Relaxed structures: MgZr4N5

One point defect at a time was put into MgZr4N5: N vacancy (next to 2 Mg and 4 Zr); Zr vacancy. The perfect cell has 30 atoms. Its lattice was held, and the atoms relaxed.

A neutral N vacancy (next to 2 Mg and 4 Zr) in MgZr4N5 (I4/m), 30-atom cell, relaxed in r2SCAN (VASP):
{"group": "I4/m", "cell": {"a": 7.197, "c": 13.618}, "sites": [["Mg", "2a", 0, 0, 0], ["Mg", "4e", 0, 0, 0.3306], ["N", "4e", 0, 0, 0.1663], ["N", "8h", 0.098, 0.7035, 0], ["N", "16i", 0.0962, 0.7026, 0.3329], ["Zr", "8h", 0.1099, 0.6911, 0.5], ["Zr", "16i", 0.1045, 0.7011, 0.1667]]}

A neutral N vacancy (next to 2 Mg and 4 Zr) in MgZr4N5 (I4/m), 30-atom cell, relaxed in PBEsol (VASP):
{"group": "I4/m", "cell": {"a": 7.152, "c": 13.538}, "sites": [["Mg", "2a", 0, 0, 0], ["Mg", "4e", 0, 0, 0.3313], ["N", "4e", 0, 0, 0.1663], ["N", "8h", 0.0983, 0.7027, 0], ["N", "16i", 0.0964, 0.7022, 0.3332], ["Zr", "8h", 0.1096, 0.6907, 0.5], ["Zr", "16i", 0.1039, 0.7011, 0.167]]}

A neutral Zr vacancy in MgZr4N5 (I4/m), 30-atom cell, relaxed in r2SCAN (VASP):
29
Lattice="0 7.197 0 7.197 0 0 -3.5985 3.5985 -6.8092" pbc="T T T"
Zr -1.422 2.893 -4.595
Zr 1.413 4.363 -4.594
Zr 4.377 5.705 -4.576
Mg -0.025 7.152 -4.57
N -2.144 7.887 -4.553
Zr 2.852 8.649 -4.609
N 3.615 3.608 -4.55
N 2.147 6.495 -4.537
N 0.712 9.37 -4.504
N -0.724 5.003 -4.421
N 2.875 1.404 -2.388
N 5.745 2.897 -2.272
N 1.454 4.289 -2.256
N 4.31 5.772 -2.305
N 0.017 7.206 -2.259
Zr 0.778 2.107 -2.233
Mg 3.573 3.554 -2.239
Zr -0.747 5.051 -2.2
Zr 2.176 6.491 -2.214
Zr 5.011 7.962 -2.215
Mg 0.087 0.042 0
N 5.139 0.704 0
N 0.592 2.228 0
Zr 5.604 2.843 0
N 3.639 3.755 0
Zr 1.529 4.219 0
N 6.494 5.038 0
Zr 4.321 5.863 0
N 2.123 6.344 0

A neutral Zr vacancy in MgZr4N5 (I4/m), 30-atom cell, relaxed in PBEsol (VASP):
29
Lattice="0 7.1522 0 7.1522 0 0 -3.5761 3.5761 -6.7688" pbc="T T T"
Zr -1.415 2.874 -4.563
Zr 1.407 4.33 -4.558
Zr 2.84 8.595 -4.574
N 3.59 3.583 -4.518
Zr 4.344 5.675 -4.549
N 2.138 6.453 -4.512
Mg -0.024 7.107 -4.547
N -2.135 7.842 -4.522
N 0.708 9.312 -4.483
N -0.72 4.97 -4.403
N 2.856 1.394 -2.366
N 5.715 2.877 -2.257
N 4.284 5.736 -2.285
N 0.014 7.159 -2.25
Zr 0.768 2.099 -2.22
Mg 3.552 3.531 -2.222
N 1.441 4.265 -2.247
Zr -0.736 5.019 -2.195
Zr 2.161 6.45 -2.206
Zr 4.983 7.906 -2.21
Mg 0.086 0.041 0
N 5.098 0.702 0
N 0.594 2.211 0
Zr 5.578 2.83 0
N 3.615 3.726 0
Zr 1.507 4.201 0
N 6.452 5.004 0
Zr 4.292 5.819 0
N 2.119 6.314 0
